Relaxed structures: CdZnS2

The amount of Sb in CdZnS2 was varied, by putting it in place of one Cd atom in cells of 36 and 16 atoms. In each cell the atoms and the lattice relaxed.

Sb substituting for Cd in CdZnS2 (P3m1), 11.1% Sb, spin-polarized, relaxed in PBEsol (VASP):
{"group": "R3m", "cell": {"a": 11.754, "c": 19.996}, "sites": [["Cd", "3a", 0, 0, 0.0579], ["Cd", "3a", 0, 0, 0.3865], ["Cd", "18c", 0.0006, 0.3279, 0.719], ["S", "3a", 0, 0, 0.2591], ["S", "3a", 0, 0, 0.571], ["S", "3a", 0, 0, 0.9312], ["S", "9b", 0.2184, 0.1092, 0.7788], ["S", "9b", 0.2198, 0.4395, 0.0999], ["S", "9b", 0.2209, 0.4417, 0.7736], ["S", "18c", 0.0032, 0.3342, 0.2595], ["Sb", "3a", 0, 0, 0.7105], ["Zn", "9b", 0.2207, 0.4415, 0.2158], ["Zn", "9b", 0.222, 0.4439, 0.5625], ["Zn", "9b", 0.2221, 0.4442, 0.8903]]}

Sb substituting for Cd in CdZnS2 (P3m1), 25% Sb, spin-polarized, relaxed in PBEsol (VASP):
16
Lattice="-3.8846 -0.1892 -6.7193 3.8846 -0.1892 -6.7193 3.8846 -6.7259 -0.1964" pbc="T T T"
S 1.942 -1.768 -11.426
Cd 1.942 -5.805 -10.25
Cd -0.041 -2.596 -10.116
S 1.942 -5.698 -7.69
S 0.077 -2.325 -7.602
S 3.807 -2.325 -7.602
S 5.827 -5.525 -7.35
Zn -1.942 -1.266 -6.995
Zn 0.089 -4.544 -6.764
Zn 3.795 -4.544 -6.764
Zn 1.942 -1.124 -6.712
S 0.231 -4.705 -4.42
S 3.654 -4.705 -4.42
S 1.942 -1.168 -4.397
Cd 0.041 -2.407 -3.396
Sb 1.942 -6.329 -3.176
